Relaxed structures: RuCuAl2

Films of RuCuAl2 with (110) faces were cut to different thicknesses. Each has the bulk's composition, and bare surfaces. The in-plane lattice was held at the bulk's, and all atoms relaxed.

The (110) surface of RuCuAl2 (P4/mmm), 4.3 Å film, relaxed in PBE (GPAW):
8
Lattice="5.725 0 0 0 4.3465 0 0 0 15.1708" pbc="T T F"
Cu 2.862 0 6.383
Ru 0 0 6.502
Al 1.385 2.173 6.531
Al 4.34 2.173 6.531
Al 1.385 0 8.64
Al 4.34 0 8.64
Ru 0 2.173 8.668
Cu 2.862 2.173 8.788

The (110) surface of RuCuAl2 (P4/mmm), 6.5 Å film, relaxed in PBE (GPAW):
12
Lattice="5.725 0 0 0 4.3465 0 0 0 17.3416" pbc="T T F"
Ru 0 0 6.538
Cu 2.862 0 6.484
Al 1.395 2.173 6.474
Al 4.33 2.173 6.474
Al 1.377 0 8.671
Al 4.348 0 8.671
Ru 0 2.173 8.671
Cu 2.862 2.173 8.671
Ru 0 0 10.804
Cu 2.862 0 10.857
Al 1.395 2.173 10.868
Al 4.33 2.173 10.868

The (110) surface of RuCuAl2 (P4/mmm), 8.7 Å film, relaxed in PBE (GPAW):
16
Lattice="5.725 0 0 0 4.3465 0 0 0 19.5125" pbc="T T F"
Cu 2.862 0 6.416
Ru 0 0 6.505
Al 1.406 2.173 6.495
Al 4.319 2.173 6.495
Al 1.373 0 8.596
Al 4.352 0 8.596
Ru 0 2.173 8.713
Cu 2.862 2.173 8.793
Cu 2.862 0 10.72
Ru 0 0 10.8
Al 1.373 2.173 10.917
Al 4.352 2.173 10.917
Al 1.406 0 13.018
Al 4.319 0 13.018
Ru 0 2.173 13.007
Cu 2.862 2.173 13.097
